Relaxed structures: NaTaS3

In NaTaS3, every Na atom was replaced by Li, Cu or Ag. Each began in the structure of NaTaS3, and the atoms and the lattice relaxed within its symmetry.

LiTaS3 (Amm2), unstable to distortion according to a learned potential, relaxed in PBEsol (Quantum ESPRESSO):
{"group": "Amm2", "cell": {"a": 4.586, "b": 6.677, "c": 7.358}, "sites": [["Li", "2b", 0.5, 0, 0.4129], ["S", "2b", 0.5, 0, 0.0894], ["S", "4d", 0, 0.2373, 0.306], ["Ta", "2a", 0, 0, 0.9937]]}

CuTaS3 (Amm2), held on the lattice of NaTaS3, relaxed in PBEsol (Quantum ESPRESSO):
{"group": "Amm2", "cell": {"a": 4.598, "b": 6.891, "c": 6.945}, "sites": [["Cu", "2b", 0.5, 0, 0.3213], ["S", "2b", 0.5, 0, 0.9975], ["S", "4d", 0, 0.2275, 0.3476], ["Ta", "2a", 0, 0, 0.0941]]}
